Relaxed structures: Ta3Sn

The amount of Bi in Ta3Sn was varied, by putting it in place of one Sn atom in cells of 32 and 16 atoms. In each cell the atoms and the lattice relaxed.

Bi substituting for Sn in Ta3Sn (Pm-3n), 12.5% Bi, relaxed in r2SCAN:
{"group": "Im-3", "cell": {"a": 10.6}, "sites": [["Bi", "2a", 0, 0, 0], ["Sn", "6b", 0, 0, 0.5], ["Sn", "8c", 0.25, 0.25, 0.25], ["Ta", "24g", 0, 0.1256, 0.253], ["Ta", "24g", 0, 0.3752, 0.2502]]}

Bi substituting for Sn in Ta3Sn (Pm-3n), 12.5% Bi, relaxed in PBEsol:
{"group": "Im-3", "cell": {"a": 10.535}, "sites": [["Bi", "2a", 0, 0, 0], ["Sn", "6b", 0, 0, 0.5], ["Sn", "8c", 0.25, 0.25, 0.25], ["Ta", "24g", 0, 0.1256, 0.2531], ["Ta", "24g", 0, 0.3752, 0.2502]]}

Bi substituting for Sn in Ta3Sn (Pm-3n), 12.5% Bi, relaxed in r2SCAN+SOC:
{"group": "Im-3", "cell": {"a": 10.598}, "sites": [["Bi", "2a", 0, 0, 0], ["Sn", "6b", 0, 0, 0.5], ["Sn", "8c", 0.25, 0.25, 0.25], ["Ta", "24g", 0, 0.1257, 0.253], ["Ta", "24g", 0, 0.3752, 0.2502]]}

Bi substituting for Sn in Ta3Sn (Pm-3n), 12.5% Bi, relaxed in HSE06:
{"group": "Im-3", "cell": {"a": 10.595}, "sites": [["Bi", "2a", 0, 0, 0], ["Sn", "6b", 0, 0, 0.5], ["Sn", "8c", 0.25, 0.25, 0.25], ["Ta", "24g", 0, 0.1255, 0.2529], ["Ta", "24g", 0, 0.3751, 0.2502]]}

Bi substituting for Sn in Ta3Sn (Pm-3n), 12.5% Bi, relaxed in HISS:
{"group": "Im-3", "cell": {"a": 10.572}, "sites": [["Bi", "2a", 0, 0, 0], ["Sn", "6b", 0, 0, 0.5], ["Sn", "8c", 0.25, 0.25, 0.25], ["Ta", "24g", 0, 0.1256, 0.2527], ["Ta", "24g", 0, 0.3752, 0.2501]]}

Bi substituting for Sn in Ta3Sn (Pm-3n), 25% Bi, relaxed in r2SCAN:
{"group": "Fm-3", "cell": {"a": 10.616}, "sites": [["Bi", "4a", 0, 0, 0], ["Sn", "4b", 0, 0, 0.5], ["Sn", "8c", 0.25, 0.25, 0.25], ["Ta", "48h", 0, 0.1253, 0.2541]]}

Bi substituting for Sn in Ta3Sn (Pm-3n), 25% Bi, relaxed in PBEsol:
{"group": "Fm-3", "cell": {"a": 10.551}, "sites": [["Bi", "4a", 0, 0, 0], ["Sn", "4b", 0, 0, 0.5], ["Sn", "8c", 0.25, 0.25, 0.25], ["Ta", "48h", 0, 0.1253, 0.2544]]}

Bi substituting for Sn in Ta3Sn (Pm-3n), 25% Bi, relaxed in r2SCAN+SOC:
{"group": "Fm-3", "cell": {"a": 10.613}, "sites": [["Bi", "4a", 0, 0, 0], ["Sn", "4b", 0, 0, 0.5], ["Sn", "8c", 0.25, 0.25, 0.25], ["Ta", "48h", 0, 0.1254, 0.254]]}

Bi substituting for Sn in Ta3Sn (Pm-3n), 25% Bi, relaxed in HSE06:
{"group": "Fm-3", "cell": {"a": 10.608}, "sites": [["Bi", "4a", 0, 0, 0], ["Sn", "4b", 0, 0, 0.5], ["Sn", "8c", 0.25, 0.25, 0.25], ["Ta", "48h", 0, 0.1253, 0.2537]]}

Bi substituting for Sn in Ta3Sn (Pm-3n), 25% Bi, relaxed in HISS:
{"group": "Fm-3", "cell": {"a": 10.585}, "sites": [["Bi", "4a", 0, 0, 0], ["Sn", "4b", 0, 0, 0.5], ["Sn", "8c", 0.25, 0.25, 0.25], ["Ta", "48h", 0, 0.1253, 0.2534]]}
